Monoclinic Y2CoAl3 from first principles

This crystal was derived from Y2CoSn3 (Cm) by replacing Sn by Al.

Method
The geometry is from r2SCAN (500 eV cutoff) under symmetry constraints. Values from the hybrid HSE06 follow a separate relaxation.

Computing times, on virtual CPUs of a shared AMD EPYC server
Method | k-points | One run
r2SCAN | 10×10×7 | 2.6 min on 1 CPU
r2SCAN+rVV10 | 10×10×7 | 90 s on 1 CPU
HSE06 | 8×8×6 | 1.7 min on 4 CPUs
PBEsol+DMFT (w2dynamics) | 10×10×10 | not given
One run is the wall time to compute the 6-atom cell from scratch, at fixed geometry with those k-points, plus any analysis of its bands, orbitals and charges, which differs between methods. DMFT's k-points and times are for primitive cells, which can have fewer atoms, and one run covers its bands and all the iterations of its loop.

The properties listed below are for a state with no moment on Co. The plasma energy is the unscreened one, from the bands' slopes on the Fermi surface, which was sampled on a fine grid of its own, and not on the k-mesh. It is not the plasmon's energy, which is shifted by transitions between bands. Among metals that have been measured, Drude fits to optical data mostly come within 10% of such values for simple and noble metals. They are up to about 40% lower for transition metals and their compounds, and lower still for strongly correlated ones. The mean over directions is a root mean square. The resistivity is only the part that phonons cause in a perfect, ordered crystal, by the Boltzmann equation with harmonic phonons and no thermal expansion. In tests, half of 74 compounds measured 1.1 to 2 times r2SCAN's value, or 1.2 to 2.1 times PBEsol's, in part from their defects. A quarter measured more, carbides often several times as much, and a few about a third less than was computed. With a mean free path under about 3 nm a real metal's resistivity begins to saturate. That is left out, and may be why PBEsol puts titanium's and vanadium's about 25% high. Vanadium's is 60% high in r2SCAN, which makes its coupling too strong. The mean over directions is the inverse of the mean conductivity, and is near a polycrystal's value. HSE06 tends to make a metal's bands too wide and its moments too large, so a GGA is often nearer to measurement.

Structure
data_Y2CoAl3
_symmetry_space_group_name_H-M 'Cm'
_symmetry_Int_Tables_number 8
_cell_length_a 10.333
_cell_length_b 4.295
_cell_length_c 7.09
_cell_angle_alpha 90
_cell_angle_beta 131.08
_cell_angle_gamma 90
loop_
_atom_site_label
_atom_site_fract_x
_atom_site_fract_y
_atom_site_fract_z
Co1 0.6104 0 0.4247
Y1 0.0048 0 0.0257
Y2 0.8892 0 0.4136
Al1 0.6221 0 0.7977
Al2 0.3095 0 0.0405
Al3 0.2626 0 0.6023

Stability
At 0 K, r2SCAN finds no imaginary vibration in a supercell of 108 atoms.

Properties
Property | r2SCAN | HSE06
Formation energy (eV/atom) | −0.415 | −0.365
Volume per atom (Å³) | 19.76 | 19.81
Resistivity from phonons at 300 K (mean over directions), in μΩ cm | 88.3 | n/a
Drude plasma energy (mean over directions), in eV | 3.26 | n/a

It has no band gap in r2SCAN, and the states at the Fermi level are mainly Y d, Co d and Al p. It has none in HSE06 either. Dynamical mean-field theory (PBEsol+DMFT in w2dynamics; U = 7.3 eV and J = 0.88 eV on Co d) describes the paramagnet at 600 K. Such results depend on U and J. The paramagnet is a Fermi liquid. It has a mass enhancement of 1.2 and no large unscreened d moment.